Relaxed structures: GaP

In GaP, a fraction x of the P atoms was replaced by As. Every composition used one cell of 8 atoms with 4 of these sites, and the atoms and the lattice relaxed.

GaP (F-43m), relaxed in SCAN (VASP):
{"group": "F-43m", "cell": {"a": 5.46}, "sites": [["Ga", "4a", 0, 0, 0], ["P", "4c", 0.25, 0.25, 0.25]]}

Ga4AsP3 (P-43m), relaxed in WC (GPAW):
{"group": "P-43m", "cell": {"a": 5.532}, "sites": [["As", "1a", 0, 0, 0], ["Ga", "4e", 0.2541, 0.2541, 0.7459], ["P", "3c", 0, 0.5, 0.5]]}

Ga4AsP3 (P-43m), relaxed in PBEsol+D3 (SIESTA):
{"group": "P-43m", "cell": {"a": 5.494}, "sites": [["As", "1a", 0, 0, 0], ["Ga", "4e", 0.2545, 0.2545, 0.7455], ["P", "3c", 0, 0.5, 0.5]]}

Ga2AsP (P-4m2), relaxed in SCAN (VASP):
{"group": "P-4m2", "cell": {"a": 3.919, "c": 5.574}, "sites": [["As", "1c", 0.5, 0.5, 0.5], ["Ga", "2g", 0, 0.5, 0.2418], ["P", "1a", 0, 0, 0]]}

Ga2AsP (P-4m2), relaxed in PBEsol+D3 (SIESTA):
{"group": "P-4m2", "cell": {"a": 3.924, "c": 5.551}, "sites": [["As", "1c", 0.5, 0.5, 0.5], ["Ga", "2g", 0, 0.5, 0.241], ["P", "1a", 0, 0, 0]]}

Ga4As3P (P-43m), relaxed in WC (GPAW):
{"group": "P-43m", "cell": {"a": 5.636}, "sites": [["As", "3d", 0, 0, 0.5], ["Ga", "4e", 0.2542, 0.2542, 0.2542], ["P", "1b", 0.5, 0.5, 0.5]]}

Ga4As3P (P-43m), relaxed in SCAN (VASP):
{"group": "P-43m", "cell": {"a": 5.614}, "sites": [["As", "3d", 0, 0, 0.5], ["Ga", "4e", 0.2548, 0.2548, 0.2548], ["P", "1b", 0.5, 0.5, 0.5]]}

Ga4As3P (P-43m), relaxed in PBEsol+D3 (SIESTA):
{"group": "P-43m", "cell": {"a": 5.605}, "sites": [["As", "3d", 0, 0, 0.5], ["Ga", "4e", 0.2546, 0.2546, 0.2546], ["P", "1b", 0.5, 0.5, 0.5]]}

GaAs (F-43m), relaxed in WC (GPAW):
{"group": "F-43m", "cell": {"a": 5.689}, "sites": [["As", "4c", 0.25, 0.25, 0.25], ["Ga", "4a", 0, 0, 0]]}

GaAs (F-43m), relaxed in SCAN (VASP):
{"group": "F-43m", "cell": {"a": 5.659}, "sites": [["As", "4c", 0.25, 0.25, 0.25], ["Ga", "4a", 0, 0, 0]]}
